Orthorhombic W3TaSi8 from first principles

W3TaSi8 was modelled from W3MoSi8 (Immm; itself made from WSi2 by substitution) by replacing Mo by Ta.

VASP relaxed the cell in PBEsol, with PBE PAW potentials (Si, Ta_pv, W_sv), a 450 eV cutoff, Gaussian smearing of 0.1 eV. A copy was also relaxed with the machine-learned potential PET-OMat-S.

Computing times, on virtual CPUs of a shared server
Method | k-points | One run
PBEsol (VASP) | 8×8×8 | 2.6 min on 8 CPUs
PET-OMat-S | n/a | under 1 s on 1 CPU
One run is the wall time to compute the 12-atom cell from scratch, at fixed geometry with those k-points, plus any analysis of its bands, orbitals and charges, which differs between methods.

The density of states is a broadened average over interpolated bands, and can be 20% or more from the value at the Fermi level itself.

{"space_group": "Immm (No. 71)", "abc_angstrom": [4.548, 7.898, 9.099], "angles": [90, 90, 90], "sites": [["Si", "8l", 0, 0.3339, 0.2491], ["Si", "4g", 0, 0.1669, 0], ["Si", "4h", 0, 0.1655, 0.5], ["Ta", "2b", 0.5, 0, 0], ["W", "4i", 0, 0, 0.2503], ["W", "2d", 0, 0.5, 0]]}

Formation energy (eV/atom): PBEsol gives −0.460, PET-OMat-S gives −0.342
Volume per atom (Å³): PBEsol gives 13.62, PET-OMat-S gives 13.94
Bulk modulus (GPa): PET-OMat-S gives 205
Density of states within 0.4 eV of E_F (states/eV per atom): PBEsol gives 0.23

It has no band gap in PBEsol, and the states at the Fermi level are mainly W d and Ta d.

At 0 K, PET-OMat-S finds no imaginary vibration at the zone centre.